Relaxed structures: IrPt7

Biaxial strain was applied to IrPt7 in the (001) plane. Positive strain is tensile. The atoms and the rest of the lattice relaxed, so that the only stress is the imposed one.

IrPt7 (Cmmm), -0.5% biaxial strain in the (001) plane, relaxed in PBEsol:
{"group": "Cmmm", "cell": {"a": 5.504, "b": 10.988, "c": 3.931}, "sites": [["Ir", "2c", 0, 0.5, 0.5], ["Pt", "2d", 0, 0, 0.5], ["Pt", "4j", 0, 0.2515, 0.5], ["Pt", "8p", 0.248, 0.3762, 0]]}

IrPt7 (Cmmm), -1% biaxial strain in the (001) plane, relaxed in PBEsol:
{"group": "Cmmm", "cell": {"a": 5.476, "b": 10.933, "c": 3.956}, "sites": [["Ir", "2c", 0, 0.5, 0.5], ["Pt", "2d", 0, 0, 0.5], ["Pt", "4j", 0, 0.2515, 0.5], ["Pt", "8p", 0.2481, 0.3762, 0]]}

IrPt7 (Cmmm), -1.5% biaxial strain in the (001) plane, relaxed in PBEsol:
{"group": "Cmmm", "cell": {"a": 5.448, "b": 10.878, "c": 3.981}, "sites": [["Ir", "2c", 0, 0.5, 0.5], ["Pt", "2d", 0, 0, 0.5], ["Pt", "4j", 0, 0.2514, 0.5], ["Pt", "8p", 0.2481, 0.3761, 0]]}

IrPt7 (Cmmm), -1.5% biaxial strain in the (001) plane, other dimensions held, relaxed in PBEsol:
{"group": "Cmmm", "cell": {"a": 5.448, "b": 10.878, "c": 3.906}, "sites": [["Ir", "2c", 0, 0.5, 0.5], ["Pt", "2d", 0, 0, 0.5], ["Pt", "4j", 0, 0.2514, 0.5], ["Pt", "8p", 0.2482, 0.3761, 0]]}
